Relaxed structures: Co3Ni3P2As4

Biaxial strain was applied to Co3Ni3P2As4 in the (010) plane. Positive strain is tensile. Indices refer to the conventional cell of the ordered crystal (Cm). The atoms and the rest of the lattice relaxed, so that the only stress is the imposed one.

Co3Ni3P2As4 (Cm), -0.8% biaxial strain in the (010) plane, relaxed in PBEsol:
{"group": "Cm", "cell": {"a": 18.201, "b": 3.415, "c": 4.935, "beta": 90.14}, "sites": [["As", "2a", 0.051, 0.5, 0.7826], ["As", "2a", 0.1156, 0, 0.284], ["As", "2a", 0.2828, 0.5, 0.1772], ["As", "2a", 0.3845, 0.5, 0.6854], ["Co", "2a", 0.0026, 0, 0.4922], ["Co", "2a", 0.1636, 0.5, 0.9942], ["Co", "2a", 0.355, 0, 0.0059], ["Ni", "2a", 0.1937, 0.5, 0.5018], ["Ni", "2a", 0.3106, 0, 0.5042], ["Ni", "2a", 0.4738, 0.5, 0.0012], ["P", "2a", 0.2189, 0, 0.79], ["P", "2a", 0.448, 0, 0.2812]]}

Co3Ni3P2As4 (Cm), +0.8% biaxial strain in the (010) plane, relaxed in PBEsol:
{"group": "Cm", "cell": {"a": 18.495, "b": 3.358, "c": 5.015, "beta": 90.14}, "sites": [["As", "2a", 0.0512, 0.5, 0.7862], ["As", "2a", 0.1152, 0, 0.2871], ["As", "2a", 0.2819, 0.5, 0.1761], ["As", "2a", 0.3854, 0.5, 0.6858], ["Co", "2a", 0.0025, 0, 0.4904], ["Co", "2a", 0.1637, 0.5, 0.9916], ["Co", "2a", 0.3556, 0, 0.0089], ["Ni", "2a", 0.1945, 0.5, 0.4989], ["Ni", "2a", 0.3102, 0, 0.507], ["Ni", "2a", 0.4732, 0.5, 0.9997], ["P", "2a", 0.2191, 0, 0.7876], ["P", "2a", 0.4474, 0, 0.2806]]}

Co3Ni3P2As4 (Cm), +1.6% biaxial strain in the (010) plane, relaxed in PBEsol:
{"group": "Cm", "cell": {"a": 18.642, "b": 3.331, "c": 5.055, "beta": 90.14}, "sites": [["As", "2a", 0.0514, 0.5, 0.7878], ["As", "2a", 0.115, 0, 0.2885], ["As", "2a", 0.2816, 0.5, 0.1757], ["As", "2a", 0.3858, 0.5, 0.6861], ["Co", "2a", 0.0024, 0, 0.4896], ["Co", "2a", 0.1638, 0.5, 0.9903], ["Co", "2a", 0.3559, 0, 0.0104], ["Ni", "2a", 0.1949, 0.5, 0.4975], ["Ni", "2a", 0.31, 0, 0.5086], ["Ni", "2a", 0.473, 0.5, 0.9989], ["P", "2a", 0.2191, 0, 0.7863], ["P", "2a", 0.4472, 0, 0.2803]]}

Co3Ni3P2As4 (Cm), +1.6% biaxial strain in the (010) plane, other dimensions held, relaxed in PBEsol:
{"group": "Cm", "cell": {"a": 18.642, "b": 3.386, "c": 5.055, "beta": 90.14}, "sites": [["As", "2a", 0.0508, 0.5, 0.7873], ["As", "2a", 0.1156, 0, 0.2877], ["As", "2a", 0.2823, 0.5, 0.1765], ["As", "2a", 0.3852, 0.5, 0.6873], ["Co", "2a", 0.0023, 0, 0.4894], ["Co", "2a", 0.164, 0.5, 0.9898], ["Co", "2a", 0.3562, 0, 0.0122], ["Ni", "2a", 0.1949, 0.5, 0.4973], ["Ni", "2a", 0.3097, 0, 0.5103], ["Ni", "2a", 0.4729, 0.5, 0.999], ["P", "2a", 0.2179, 0, 0.7844], ["P", "2a", 0.4483, 0, 0.2788]]}
